Relaxed structures: MnSe

Hydrostatic pressure was applied to MnSe. The atoms and the lattice relaxed at each pressure.

MnSe (R-3m), at 2 GPa, spin-polarized, relaxed in PBE:
{"group": "R-3m", "cell": {"a": 3.787, "c": 9.234}, "sites": [["Mn", "3a", 0, 0, 0], ["Se", "3b", 0, 0, 0.5]]}

MnSe (R-3m), at 4 GPa, spin-polarized, relaxed in PBE:
{"group": "R-3m", "cell": {"a": 3.755, "c": 9.156}, "sites": [["Mn", "3a", 0, 0, 0], ["Se", "3b", 0, 0, 0.5]]}

MnSe (R-3m), at 6 GPa, spin-polarized, relaxed in PBE:
{"group": "R-3m", "cell": {"a": 3.725, "c": 9.086}, "sites": [["Mn", "3a", 0, 0, 0], ["Se", "3b", 0, 0, 0.5]]}
